Relaxed structures: Mo6PtNi

In Mo6PtNi, one Mo atom in 24 (next to 8 Mo and 4 Ni) was replaced by V, Nb or Re. All runs used one cell of 32 atoms, in which the atoms and the lattice relaxed.

Mo6PtNi (P4/mmm), relaxed in r2SCAN:
{"group": "P4/mmm", "cell": {"a": 3.914, "c": 7.746}, "sites": [["Mo", "1c", 0.5, 0.5, 0], ["Mo", "1d", 0.5, 0.5, 0.5], ["Mo", "4i", 0, 0.5, 0.2583], ["Ni", "1b", 0, 0, 0.5], ["Pt", "1a", 0, 0, 0]]}

Mo6PtNi (P4/mmm), relaxed in HSE06:
{"group": "P4/mmm", "cell": {"a": 3.892, "c": 7.721}, "sites": [["Mo", "1c", 0.5, 0.5, 0], ["Mo", "1d", 0.5, 0.5, 0.5], ["Mo", "4i", 0, 0.5, 0.2581], ["Ni", "1b", 0, 0, 0.5], ["Pt", "1a", 0, 0, 0]]}

Mo6PtNi (P4/mmm), relaxed in HSE03:
{"group": "P4/mmm", "cell": {"a": 3.895, "c": 7.724}, "sites": [["Mo", "1c", 0.5, 0.5, 0], ["Mo", "1d", 0.5, 0.5, 0.5], ["Mo", "4i", 0, 0.5, 0.2581], ["Ni", "1b", 0, 0, 0.5], ["Pt", "1a", 0, 0, 0]]}

V substituting for Mo (next to 8 Mo and 4 Ni) in Mo6PtNi (P4/mmm), 1 in 24, relaxed in r2SCAN:
{"group": "I4/mmm", "cell": {"a": 7.82, "c": 15.453}, "sites": [["Mo", "2a", 0, 0, 0], ["Mo", "4c", 0, 0.5, 0], ["Mo", "4d", 0, 0.5, 0.25], ["Mo", "4e", 0, 0, 0.2478], ["Mo", "16n", 0, 0.2477, 0.3797], ["Mo", "16n", 0, 0.2509, 0.1203], ["Ni", "8h", 0.2482, 0.2482, 0.5], ["Pt", "8f", 0.25, 0.25, 0.25], ["V", "2b", 0, 0, 0.5]]}

V substituting for Mo (next to 8 Mo and 4 Ni) in Mo6PtNi (P4/mmm), 1 in 24, relaxed in PBEsol:
{"group": "I4/mmm", "cell": {"a": 7.77, "c": 15.379}, "sites": [["Mo", "2a", 0, 0, 0], ["Mo", "4c", 0, 0.5, 0], ["Mo", "4d", 0, 0.5, 0.25], ["Mo", "4e", 0, 0, 0.2483], ["Mo", "16n", 0, 0.2479, 0.3798], ["Mo", "16n", 0, 0.2507, 0.1205], ["Ni", "8h", 0.2484, 0.2484, 0.5], ["Pt", "8f", 0.25, 0.25, 0.25], ["V", "2b", 0, 0, 0.5]]}

V substituting for Mo (next to 8 Mo and 4 Ni) in Mo6PtNi (P4/mmm), 1 in 24, relaxed in HSE06:
{"group": "I4/mmm", "cell": {"a": 7.777, "c": 15.399}, "sites": [["Mo", "2a", 0, 0, 0], ["Mo", "4c", 0, 0.5, 0], ["Mo", "4d", 0, 0.5, 0.25], ["Mo", "4e", 0, 0, 0.2473], ["Mo", "16n", 0, 0.2476, 0.3796], ["Mo", "16n", 0, 0.251, 0.1204], ["Ni", "8h", 0.2483, 0.2483, 0.5], ["Pt", "8f", 0.25, 0.25, 0.25], ["V", "2b", 0, 0, 0.5]]}

V substituting for Mo (next to 8 Mo and 4 Ni) in Mo6PtNi (P4/mmm), 1 in 24, relaxed in HSE03:
{"group": "I4/mmm", "cell": {"a": 7.783, "c": 15.404}, "sites": [["Mo", "2a", 0, 0, 0], ["Mo", "4c", 0, 0.5, 0], ["Mo", "4d", 0, 0.5, 0.25], ["Mo", "4e", 0, 0, 0.2474], ["Mo", "16n", 0, 0.2476, 0.3796], ["Mo", "16n", 0, 0.251, 0.1204], ["Ni", "8h", 0.2484, 0.2484, 0.5], ["Pt", "8f", 0.25, 0.25, 0.25], ["V", "2b", 0, 0, 0.5]]}

Nb substituting for Mo (next to 8 Mo and 4 Ni) in Mo6PtNi (P4/mmm), 1 in 24, relaxed in r2SCAN:
{"group": "I4/mmm", "cell": {"a": 7.831, "c": 15.565}, "sites": [["Mo", "2a", 0, 0, 0], ["Mo", "4c", 0, 0.5, 0], ["Mo", "4d", 0, 0.5, 0.25], ["Mo", "4e", 0, 0, 0.2543], ["Mo", "16n", 0, 0.246, 0.1213], ["Mo", "16n", 0, 0.2562, 0.3779], ["Nb", "2b", 0, 0, 0.5], ["Ni", "8h", 0.248, 0.248, 0], ["Pt", "8f", 0.25, 0.25, 0.25]]}

Nb substituting for Mo (next to 8 Mo and 4 Ni) in Mo6PtNi (P4/mmm), 1 in 24, relaxed in PBEsol:
{"group": "I4/mmm", "cell": {"a": 7.782, "c": 15.48}, "sites": [["Mo", "2a", 0, 0, 0], ["Mo", "4c", 0, 0.5, 0], ["Mo", "4d", 0, 0.5, 0.25], ["Mo", "4e", 0, 0, 0.2539], ["Mo", "16n", 0, 0.2464, 0.1214], ["Mo", "16n", 0, 0.2558, 0.3779], ["Nb", "2b", 0, 0, 0.5], ["Ni", "8h", 0.2478, 0.2478, 0], ["Pt", "8f", 0.25, 0.25, 0.25]]}

Nb substituting for Mo (next to 8 Mo and 4 Ni) in Mo6PtNi (P4/mmm), 1 in 24, relaxed in HSE06:
{"group": "I4/mmm", "cell": {"a": 7.787, "c": 15.516}, "sites": [["Mo", "2a", 0, 0, 0], ["Mo", "4c", 0, 0.5, 0], ["Mo", "4d", 0, 0.5, 0.25], ["Mo", "4e", 0, 0, 0.2544], ["Mo", "16n", 0, 0.2454, 0.1212], ["Mo", "16n", 0, 0.257, 0.3776], ["Nb", "2b", 0, 0, 0.5], ["Ni", "8h", 0.2486, 0.2486, 0], ["Pt", "8f", 0.25, 0.25, 0.25]]}

Nb substituting for Mo (next to 8 Mo and 4 Ni) in Mo6PtNi (P4/mmm), 1 in 24, relaxed in HSE03:
{"group": "I4/mmm", "cell": {"a": 7.793, "c": 15.523}, "sites": [["Mo", "2a", 0, 0, 0], ["Mo", "4c", 0, 0.5, 0], ["Mo", "4d", 0, 0.5, 0.25], ["Mo", "4e", 0, 0, 0.2543], ["Mo", "16n", 0, 0.2457, 0.1212], ["Mo", "16n", 0, 0.2568, 0.3776], ["Nb", "2b", 0, 0, 0.5], ["Ni", "8h", 0.2485, 0.2485, 0], ["Pt", "8f", 0.25, 0.25, 0.25]]}

Re substituting for Mo (next to 8 Mo and 4 Ni) in Mo6PtNi (P4/mmm), 1 in 24, relaxed in r2SCAN:
{"group": "I4/mmm", "cell": {"a": 7.82, "c": 15.495}, "sites": [["Mo", "2a", 0, 0, 0], ["Mo", "4c", 0, 0.5, 0], ["Mo", "4d", 0, 0.5, 0.25], ["Mo", "4e", 0, 0, 0.2475], ["Mo", "16n", 0, 0.2471, 0.3795], ["Mo", "16n", 0, 0.252, 0.1205], ["Ni", "8h", 0.2474, 0.2474, 0.5], ["Pt", "8f", 0.25, 0.25, 0.25], ["Re", "2b", 0, 0, 0.5]]}

Re substituting for Mo (next to 8 Mo and 4 Ni) in Mo6PtNi (P4/mmm), 1 in 24, relaxed in PBEsol:
{"group": "I4/mmm", "cell": {"a": 7.771, "c": 15.419}, "sites": [["Mo", "2a", 0, 0, 0], ["Mo", "4c", 0, 0.5, 0], ["Mo", "4d", 0, 0.5, 0.25], ["Mo", "4e", 0, 0, 0.248], ["Mo", "16n", 0, 0.2476, 0.3794], ["Mo", "16n", 0, 0.2517, 0.1206], ["Ni", "8h", 0.2477, 0.2477, 0.5], ["Pt", "8f", 0.25, 0.25, 0.25], ["Re", "2b", 0, 0, 0.5]]}

Re substituting for Mo (next to 8 Mo and 4 Ni) in Mo6PtNi (P4/mmm), 1 in 24, relaxed in HSE06:
{"group": "I4/mmm", "cell": {"a": 7.776, "c": 15.438}, "sites": [["Mo", "2a", 0, 0, 0], ["Mo", "4c", 0, 0.5, 0], ["Mo", "4d", 0, 0.5, 0.25], ["Mo", "4e", 0, 0, 0.248], ["Mo", "16n", 0, 0.2473, 0.3796], ["Mo", "16n", 0, 0.2518, 0.1207], ["Ni", "8h", 0.2476, 0.2476, 0.5], ["Pt", "8f", 0.25, 0.25, 0.25], ["Re", "2b", 0, 0, 0.5]]}

Re substituting for Mo (next to 8 Mo and 4 Ni) in Mo6PtNi (P4/mmm), 1 in 24, relaxed in HSE03:
{"group": "I4/mmm", "cell": {"a": 7.782, "c": 15.446}, "sites": [["Mo", "2a", 0, 0, 0], ["Mo", "4c", 0, 0.5, 0], ["Mo", "4d", 0, 0.5, 0.25], ["Mo", "4e", 0, 0, 0.2479], ["Mo", "16n", 0, 0.2473, 0.3796], ["Mo", "16n", 0, 0.2518, 0.1207], ["Ni", "8h", 0.2476, 0.2476, 0.5], ["Pt", "8f", 0.25, 0.25, 0.25], ["Re", "2b", 0, 0, 0.5]]}
